Relaxed structures: K2PdO2

In K2PdO2, every O atom was replaced by S or Se. Each began in the structure of K2PdO2, and the atoms and the lattice relaxed within its symmetry.

K2PdO2 (Immm), relaxed in B3PW91 (VASP):
{"group": "Immm", "cell": {"a": 3.129, "b": 6.104, "c": 8.649}, "sites": [["K", "4i", 0, 0, 0.3262], ["O", "4g", 0, 0.2184, 0], ["Pd", "2b", 0, 0.5, 0.5]]}

K2PdO2 (Immm), relaxed in HSE06 (VASP):
{"group": "Immm", "cell": {"a": 3.117, "b": 6.087, "c": 8.606}, "sites": [["K", "4i", 0, 0, 0.3259], ["O", "4g", 0, 0.2183, 0], ["Pd", "2b", 0, 0.5, 0.5]]}

K2PdS2 (Immm), relaxed in B3PW91 (VASP):
{"group": "Immm", "cell": {"a": 3.619, "b": 7.196, "c": 9.506}, "sites": [["K", "4i", 0, 0, 0.3091], ["Pd", "2b", 0, 0.5, 0.5], ["S", "4g", 0, 0.2147, 0]]}

K2PdS2 (Immm), relaxed in HSE06 (VASP):
{"group": "Immm", "cell": {"a": 3.606, "b": 7.167, "c": 9.448}, "sites": [["K", "4i", 0, 0, 0.3093], ["Pd", "2b", 0, 0.5, 0.5], ["S", "4g", 0, 0.2148, 0]]}

K2PdSe2 (Immm), relaxed in B3PW91 (VASP):
{"group": "Immm", "cell": {"a": 3.779, "b": 7.495, "c": 9.831}, "sites": [["K", "4i", 0, 0, 0.304], ["Pd", "2b", 0, 0.5, 0.5], ["Se", "4g", 0, 0.2179, 0]]}
